Relaxed structures: Sn2Ge3Te5

In Sn2Ge3Te5, every Te atom was replaced by S or Se. Each began in the structure of Sn2Ge3Te5, and the atoms and the lattice relaxed within its symmetry.

Sn2Ge3Te5 (C2/m), unstable to distortion according to a learned potential, relaxed in PBE (CP2K):
{"group": "C2/m", "cell": {"a": 14.554, "b": 4.365, "c": 10.707, "beta": 119.54}, "sites": [["Ge", "2c", 0, 0, 0.5], ["Ge", "4i", 0.1002, 0.5, 0.9037], ["Sn", "4i", 0.2024, 0, 0.3009], ["Te", "2a", 0, 0, 0], ["Te", "4i", 0.0877, 0.5, 0.3939], ["Te", "4i", 0.1922, 0, 0.8055]]}

Sn2Ge3S5 (C2/m), unstable to distortion according to a learned potential, relaxed in PBEsol (VASP):
{"group": "C2/m", "cell": {"a": 13.032, "b": 3.883, "c": 9.488, "beta": 119.42}, "sites": [["Ge", "2c", 0, 0, 0.5], ["Ge", "4i", 0.0977, 0.5, 0.8949], ["S", "2a", 0, 0, 0], ["S", "4i", 0.0862, 0.5, 0.3916], ["S", "4i", 0.1906, 0, 0.8024], ["Sn", "4i", 0.2007, 0, 0.2958]]}

Sn2Ge3S5 (C2/m), unstable to distortion according to a learned potential, relaxed in PBE (CP2K):
{"group": "C2/m", "cell": {"a": 13.317, "b": 3.963, "c": 9.677, "beta": 119.27}, "sites": [["Ge", "2c", 0, 0, 0.5], ["Ge", "4i", 0.0957, 0.5, 0.8888], ["S", "2a", 0, 0, 0], ["S", "4i", 0.0848, 0.5, 0.39], ["S", "4i", 0.1886, 0, 0.7997], ["Sn", "4i", 0.1993, 0, 0.2925]]}

Sn2Ge3Se5 (C2/m), unstable to distortion according to a learned potential, relaxed in PBEsol (VASP):
{"group": "C2/m", "cell": {"a": 13.475, "b": 4.037, "c": 9.887, "beta": 119.45}, "sites": [["Ge", "2c", 0, 0, 0.5], ["Ge", "4i", 0.0994, 0.5, 0.9003], ["Se", "2a", 0, 0, 0], ["Se", "4i", 0.0882, 0.5, 0.3938], ["Se", "4i", 0.1922, 0, 0.8045], ["Sn", "4i", 0.2015, 0, 0.2985]]}

Sn2Ge3Se5 (C2/m), unstable to distortion according to a learned potential, relaxed in PBE (CP2K):
{"group": "C2/m", "cell": {"a": 13.747, "b": 4.118, "c": 10.076, "beta": 119.42}, "sites": [["Ge", "2c", 0, 0, 0.5], ["Ge", "4i", 0.0981, 0.5, 0.8969], ["Se", "2a", 0, 0, 0], ["Se", "4i", 0.0878, 0.5, 0.3935], ["Se", "4i", 0.1915, 0, 0.8038], ["Sn", "4i", 0.2009, 0, 0.2968]]}
